Relaxed structures: Sr2TiTaO6

In Sr2TiTaO6, one Ta atom in 4 was replaced by Zr or Nb. All runs used one cell of 40 atoms, in which the atoms and the lattice relaxed.

Zr substituting for Ta in Sr2TiTaO6 (I4/m), 1 in 4, relaxed in PBEsol (VASP):
{"group": "I4/m", "cell": {"a": 7.911, "c": 15.984}, "sites": [["O", "4e", 0, 0, 0.1293], ["O", "4e", 0, 0, 0.3751], ["O", "8g", 0, 0.5, 0.125], ["O", "8h", 0.0393, 0.7504, 0.5], ["O", "8h", 0.0415, 0.7415, 0], ["O", "16i", 0.0249, 0.2494, 0.251], ["Sr", "16i", 0.2495, 0.2496, 0.1258], ["Ta", "2b", 0, 0, 0.5], ["Ta", "4d", 0, 0.5, 0.25], ["Ti", "4c", 0, 0.5, 0], ["Ti", "4e", 0, 0, 0.2512], ["Zr", "2a", 0, 0, 0]]}

Nb substituting for Ta in Sr2TiTaO6 (I4/m), 1 in 4, relaxed in PBEsol (VASP):
{"group": "I4/m", "cell": {"a": 7.899, "c": 15.898}, "sites": [["Nb", "2a", 0, 0, 0], ["O", "4e", 0, 0, 0.1265], ["O", "4e", 0, 0, 0.3748], ["O", "8g", 0, 0.5, 0.1247], ["O", "8h", 0.0243, 0.7477, 0], ["O", "8h", 0.0253, 0.7493, 0.5], ["O", "16i", 0.0291, 0.2493, 0.2503], ["Sr", "16i", 0.2489, 0.2489, 0.1242], ["Ta", "2b", 0, 0, 0.5], ["Ta", "4d", 0, 0.5, 0.25], ["Ti", "4c", 0, 0.5, 0], ["Ti", "4e", 0, 0, 0.2495]]}
